Relaxed structures: Ti2NbRu6Al3

One point defect at a time was put into Ti2NbRu6Al3: Al vacancy (site 2 of 2); Al-on-Ti antisite; Ru vacancy (next to 4 Al, 2 Nb and 2 Ti). The perfect cell has 24 atoms. Its lattice was held, and the atoms relaxed.

A neutral Al vacancy (site 2 of 2) in Ti2NbRu6Al3 (C2/m), 24-atom cell, relaxed in r2SCAN:
{"group": "C2/m", "cell": {"a": 7.452, "b": 12.915, "c": 7.452, "beta": 109.42}, "sites": [["Al", "2c", 0, 0, 0.5], ["Al", "4g", 0, 0.1671, 0], ["Al", "4h", 0, 0.3342, 0.5], ["Nb", "4i", 0.249, 0, 0.252], ["Ru", "4i", 0.126, 0.5, 0.3699], ["Ru", "4i", 0.1293, 0, 0.8743], ["Ru", "8j", 0.1236, 0.3343, 0.8755], ["Ru", "8j", 0.1245, 0.1677, 0.3763], ["Ti", "8j", 0.2486, 0.1693, 0.7513]]}

A neutral Al vacancy (site 2 of 2) in Ti2NbRu6Al3 (C2/m), 24-atom cell, relaxed in PBEsol:
{"group": "C2/m", "cell": {"a": 7.418, "b": 12.855, "c": 7.418, "beta": 109.41}, "sites": [["Al", "2c", 0, 0, 0.5], ["Al", "4g", 0, 0.167, 0], ["Al", "4h", 0, 0.3344, 0.5], ["Nb", "4i", 0.2492, 0, 0.2517], ["Ru", "4i", 0.1256, 0.5, 0.3684], ["Ru", "4i", 0.1306, 0, 0.8747], ["Ru", "8j", 0.123, 0.3348, 0.8762], ["Ru", "8j", 0.1244, 0.1677, 0.3763], ["Ti", "8j", 0.2492, 0.1691, 0.7521]]}

A neutral Al-on-Ti antisite in Ti2NbRu6Al3 (C2/m), 24-atom cell, relaxed in r2SCAN:
24
Lattice="-4.3051 6.0825 0 4.3051 6.0825 0 2.1525 3.0413 -6.4573" pbc="T T T"
Nb 0 9.124 -6.455
Nb 4.305 9.124 -6.439
Ru 2.155 10.675 -6.441
Ru 2.15 13.655 -6.441
Al 2.152 3.069 -4.298
Ru -0.018 4.594 -4.296
Ti 2.153 6.083 -4.293
Ru -0.015 7.586 -4.298
Ru 4.323 7.571 -4.296
Al 2.153 9.096 -4.298
Ru 0.015 10.662 -4.298
Al 2.153 12.165 -4.297
Ti 0 3.041 -2.173
Ru 2.15 4.562 -2.154
Ru -2.156 7.597 -2.177
Ru 2.155 7.603 -2.154
Ti 0 9.124 -2.17
Ru 2.156 10.65 -2.177
Al 0.007 6.093 -2.138
Al 4.298 6.072 -2.138
Ru -0.002 1.542 -0.006
Al -2.144 3.049 -0.022
Al 2.144 3.033 -0.022
Ru 0.002 4.54 -0.006

A neutral Al-on-Ti antisite in Ti2NbRu6Al3 (C2/m), 24-atom cell, relaxed in PBEsol:
24
Lattice="-4.2861 6.0545 0 4.2861 6.0545 0 2.143 3.0273 -6.4276" pbc="T T T"
Nb 0 9.082 -6.426
Nb 4.286 9.082 -6.41
Ru 2.146 10.625 -6.411
Ru 2.14 13.594 -6.411
Al 2.142 3.054 -4.279
Ru -0.017 4.573 -4.276
Ti 2.143 6.055 -4.273
Ru 4.303 7.536 -4.276
Ru -0.012 7.551 -4.277
Al 2.144 9.055 -4.279
Ru 0.012 10.613 -4.277
Al 2.143 12.109 -4.278
Ti 0 3.027 -2.164
Ru -2.146 7.564 -2.167
Ti 0 9.082 -2.159
Ru 2.146 10.599 -2.167
Ru 2.141 4.54 -2.145
Al 4.279 6.044 -2.128
Al 0.007 6.065 -2.128
Ru 2.145 7.569 -2.145
Ru -0.002 1.536 -0.006
Al -2.135 3.035 -0.021
Al 2.135 3.02 -0.021
Ru 0.002 4.518 -0.006

A neutral Ru vacancy (next to 4 Al, 2 Nb and 2 Ti) in Ti2NbRu6Al3 (C2/m), 24-atom cell, relaxed in r2SCAN:
23
Lattice="-4.3051 6.0825 0 4.3051 6.0825 0 2.1525 3.0413 -6.4573" pbc="T T T"
Al 2.147 3.038 -4.294
Ru 0.003 4.568 -4.303
Ti 2.145 6.103 -4.321
Ru -0.001 7.602 -4.3
Ru 4.306 7.609 -4.279
Al 2.158 9.126 -4.281
Ru -0.004 10.657 -4.326
Ti 2.158 12.168 -4.299
Ru 2.154 4.567 -2.178
Al 0.006 6.085 -2.176
Al 4.299 6.079 -2.163
Ru 2.155 7.609 -2.154
Ti 0.005 9.127 -2.158
Ru 2.152 10.643 -2.157
Ti -0.007 3.062 -2.136
Ru -2.156 7.616 -2.131
Ru 0.003 1.48 0
Al -2.141 3.037 0
Al 2.138 3.06 0
Nb -2.097 6.056 0
Nb 2.103 6.055 0
Ru -0.001 7.618 0
Ru 0.002 10.635 0

A neutral Ru vacancy (next to 4 Al, 2 Nb and 2 Ti) in Ti2NbRu6Al3 (C2/m), 24-atom cell, relaxed in PBEsol:
23
Lattice="-4.2861 6.0545 0 4.2861 6.0545 0 2.143 3.0273 -6.4276" pbc="T T T"
Al 2.138 3.023 -4.274
Ru 0.003 4.548 -4.282
Ti 2.136 6.08 -4.311
Ru -0.004 7.565 -4.273
Ru 4.291 7.575 -4.255
Al 2.149 9.075 -4.276
Ru -0.005 10.608 -4.31
Ti 2.147 12.112 -4.279
Ru 2.148 4.548 -2.173
Al 0.006 6.048 -2.152
Al 4.281 6.05 -2.154
Ru 2.139 10.592 -2.154
Ti -0.007 3.053 -2.116
Ru -2.148 7.581 -2.117
Ru 2.146 7.575 -2.146
Ti 0.004 9.085 -2.149
Ru 0.003 1.466 0
Al -2.114 3.031 0
Al 2.11 3.057 0
Nb -2.082 6.021 0
Nb 2.088 6.025 0
Ru -0.001 7.592 0
Ru 0.003 10.585 0
